Magnetic moments of CoAu2Ag (I4/mmm)

The starting structure is that of Au3Zn (Cmce), with Zn replaced by Co, and the Au on one of its sites replaced by Ag.

VASP relaxed the atoms and the lattice in PBE, with PBE PAW potentials (Co, Ag, Au), a 520 eV cutoff, Gaussian smearing of 0.1 eV and 5×5×5 k-points along the computed cell's own vectors. The spins are collinear and spin–orbit coupling is left out, so no moment has an orbital part. An atom's moment is the part within a sphere round it, so the atoms' moments needn't add up to the cell's. In a test, such moments on V to Ni lay typically 0.2 to 0.4 μB from measured ordered moments. In a test, a search of spin orders like the one below ended with antiparallel spins for three in four known antiferromagnets, and with parallel ones for seven in eight ferromagnets.

Computing times, on virtual CPUs of a shared Intel Xeon server
Method | k-points | Work | Runs | Total CPU time
PBE (VASP) | 5×5×5 | 1 cell of 16 atoms, relaxed | 8 | 3.5 h
A total includes any relaxation, mostly from another method's geometry, and further runs for band edges, spin states, other properties or references, whose cells and meshes can differ.

The PBE formation energy is against the pure elements, each relaxed by the same method, and has no fitted corrections. In a test on known compounds, such values lay typically 0.05 eV per atom from measured enthalpies, and over 0.18 in one case of ten.

The crystal is tetragonal (I4/mmm). Its 16-atom cell in JSON:
{"lattice_angstrom": [[7.4941, -2.9638, 0.0], [7.4941, 2.9638, 0.0], [0.0, 0.0, 5.9277]], "species": ["Co", "Co", "Co", "Co", "Ag", "Ag", "Ag", "Ag", "Au", "Au", "Au", "Au", "Au", "Au", "Au", "Au"], "fractional": [[0.3746, 0.3746, 0.0], [0.6254, 0.6254, 0.0], [0.8746, 0.8746, 0.5], [0.1254, 0.1254, 0.5], [0.6249, 0.6249, 0.5], [0.1249, 0.1249, 0.0], [0.3751, 0.3751, 0.5], [0.8751, 0.8751, 0.0], [0.25, 0.75, 0.25], [0.75, 0.25, 0.25], [0.25, 0.75, 0.75], [0.0, 0.5, 0.75], [0.0, 0.5, 0.25], [0.75, 0.25, 0.75], [0.5, 0.0, 0.25], [0.5, 0.0, 0.75]]}

Spin moments in μB, in the same order of atoms:
PBE: 1.87 −1.87 1.87 −1.87 0.01 0.01 −0.01 −0.01 0.00 0.00 0.00 0.00 0.00 0.00 0.00 0.00

Net spin moment of the 16-atom cell: PBE gives 0.00 μB
Formation energy: PBE gives 0.207 eV/atom
Volume: PBE gives 16.46 Å³ per atom

In PBE the state given has antiparallel spins that cancel, and no gap or one of under 0.1 eV. Its spins started with sizes of 2.5 μB on Co. The crystal was first relaxed from a start with parallel spins, and two other patterns of signs were then tried at that geometry. The lower lay 40 meV per atom of Co below the first state, so it was relaxed in its turn and is the one given. The first had parallel spins, with a net moment of 7.11 μB for this cell. An order that wasn't tried may lie lower. The relaxation kept the symmetry of the atoms and their starting spins. Any distortions of under 0.02 Å were then averaged out. The crystal started in the space group Cmce and ended in I4/mmm. That change may belong to this one state at 0 K, and need not be seen in a sample.

As the formation energy is positive, the crystal is unstable against its elements in this method.